Relaxed structures: WZrSi2

Films of WZrSi2 with (010) faces were cut to different thicknesses. Each has the bulk's composition, and bare surfaces. Indices refer to the conventional cell of the ordered crystal (Pmc21). The in-plane lattice was held at the bulk's, and all atoms relaxed.

The (010) surface of WZrSi2 (Pmc21), 5.0 Å film, relaxed in r2SCAN (VASP):
8
Lattice="6.5962 0 0 0 3.7817 0 0 0 16.8306" pbc="T T F"
Si 3.125 0 6.253
Zr 1.055 1.891 6.682
Si 3.654 1.891 7.566
W 5.358 0 8.048
W 2.06 0 8.782
Si 0.356 1.891 9.265
Zr 4.353 1.891 10.148
Si 6.424 0 10.578

The (010) surface of WZrSi2 (Pmc21), 5.0 Å film, relaxed in PBEsol (VASP):
8
Lattice="6.3143 0 0 0 3.9523 0 0 0 16.8306" pbc="T T F"
Si 2.947 0 6.267
Zr 0.95 1.976 6.75
Si 3.604 1.976 7.453
W 5.127 0 8.106
W 1.97 0 8.724
Si 0.447 1.976 9.378
Zr 4.107 1.976 10.081
Si 6.105 0 10.564

The (010) surface of WZrSi2 (Pmc21), 10.0 Å film, relaxed in r2SCAN (VASP):
16
Lattice="6.5962 0 0 0 3.7817 0 0 0 21.8061" pbc="T T F"
Si 3.091 0 6.416
Zr 1.069 1.891 6.542
Si 3.581 1.891 7.714
W 5.422 0 7.871
Si 0.307 1.891 8.97
W 2.12 0 9.06
Zr 4.463 1.891 10.249
Si 6.332 0 10.323
Si 3.034 0 11.483
Zr 1.165 1.891 11.557
W 5.418 0 12.747
Si 3.605 1.891 12.836
W 2.124 0 13.935
Si 0.283 1.891 14.092
Zr 4.367 1.891 15.264
Si 6.389 0 15.39

The (010) surface of WZrSi2 (Pmc21), 10.0 Å film, relaxed in PBEsol (VASP):
16
Lattice="6.3143 0 0 0 3.9523 0 0 0 21.8061" pbc="T T F"
Si 2.921 0 6.467
Zr 0.964 1.976 6.539
Si 3.431 1.976 7.703
W 5.199 0 7.938
W 2.047 0 9.027
Si 0.355 1.976 8.997
Zr 4.262 1.976 10.243
Si 6.078 0 10.343
Si 2.921 0 11.463
Zr 1.105 1.976 11.563
W 5.204 0 12.779
Si 3.512 1.976 12.809
W 2.042 0 13.869
Si 0.273 1.976 14.103
Si 6.079 0 15.339
Zr 4.121 1.976 15.267

The (010) surface of WZrSi2 (Pmc21), 14.9 Å film, relaxed in r2SCAN (VASP):
24
Lattice="6.5962 0 0 0 3.7817 0 0 0 26.7815" pbc="T T F"
Si 3.072 0 6.392
Zr 1.047 1.891 6.509
Si 3.564 1.891 7.683
W 5.396 0 7.854
Si 0.304 1.891 8.935
W 2.148 0 9.038
Zr 4.447 1.891 10.217
Si 6.328 0 10.297
Si 3.042 0 11.51
Zr 1.194 1.891 11.493
W 5.428 0 12.686
Si 3.607 1.891 12.849
Si 0.309 1.891 13.933
W 2.13 0 14.096
Si 6.341 0 15.271
Zr 4.492 1.891 15.288
Si 3.03 0 16.485
Zr 1.149 1.891 16.565
W 5.446 0 17.744
Si 3.603 1.891 17.846
W 2.098 0 18.928
Si 0.265 1.891 19.098
Zr 4.345 1.891 20.273
Si 6.37 0 20.389

The (010) surface of WZrSi2 (Pmc21), 14.9 Å film, relaxed in PBEsol (VASP):
24
Lattice="6.3143 0 0 0 3.9523 0 0 0 26.7815" pbc="T T F"
Si 2.899 0 6.471
Zr 0.944 1.976 6.529
Si 3.411 1.976 7.71
W 5.172 0 7.941
W 2.05 0 9.034
Si 0.33 1.976 8.977
Si 6.066 0 10.341
Zr 4.247 1.976 10.253
Si 2.924 0 11.513
Zr 1.138 1.976 11.489
W 5.22 0 12.791
Si 3.484 1.976 12.853
Si 0.327 1.976 13.928
W 2.063 0 13.991
Si 6.082 0 15.269
Zr 4.295 1.976 15.292
Si 2.909 0 16.44
Zr 1.09 1.976 16.529
W 5.207 0 17.748
Si 3.487 1.976 17.805
W 2.015 0 18.84
Si 0.254 1.976 19.071
Si 6.056 0 20.311
Zr 4.101 1.976 20.252
